Relaxed structures: Na4TeO5

In Na4TeO5, every Na atom was replaced by Li, K or Ag. Each began in the structure of Na4TeO5, and the atoms and the lattice relaxed within its symmetry.

Li4TeO5 (P-1), relaxed in PBEsol (VASP):
{"group": "P-1", "cell": {"a": 5.111, "b": 5.167, "c": 7.767, "alpha": 107.77, "beta": 101.99, "gamma": 101.63}, "sites": [["Li", "1b", 0, 0, 0.5], ["Li", "1d", 0.5, 0, 0], ["Li", "2i", 0.2279, 0.3939, 0.8879], ["Li", "2i", 0.2961, 0.6126, 0.6037], ["Li", "2i", 0.425, 0.8037, 0.3182], ["O", "2i", 0.0505, 0.5647, 0.3313], ["O", "2i", 0.1331, 0.8294, 0.0444], ["O", "2i", 0.2205, 0.9905, 0.7505], ["O", "2i", 0.3374, 0.1834, 0.4288], ["O", "2i", 0.4255, 0.3909, 0.1528], ["Te", "2i", 0.1088, 0.2111, 0.2121]]}

Ag4TeO5 (P-1), held on the lattice of Na4TeO5, relaxed in PBEsol (VASP) (doubtful: the result may have an error that comes from the set-up or the analysis):
{"group": "P-1", "cell": {"a": 5.706, "b": 5.739, "c": 8.534, "alpha": 108.85, "beta": 101.48, "gamma": 102.55}, "sites": [["Ag", "1b", 0, 0, 0.5], ["Ag", "1d", 0.5, 0, 0], ["Ag", "2i", 0.2041, 0.4062, 0.8686], ["Ag", "2i", 0.2515, 0.5273, 0.5928], ["Ag", "2i", 0.4905, 0.8246, 0.3109], ["O", "2i", 0.1068, 0.8419, 0.0367], ["O", "2i", 0.1293, 0.5579, 0.3067], ["O", "2i", 0.1505, 0.9196, 0.7297], ["O", "2i", 0.3674, 0.1911, 0.3811], ["O", "2i", 0.3955, 0.3485, 0.1065], ["Te", "2i", 0.1321, 0.2095, 0.1945]]}
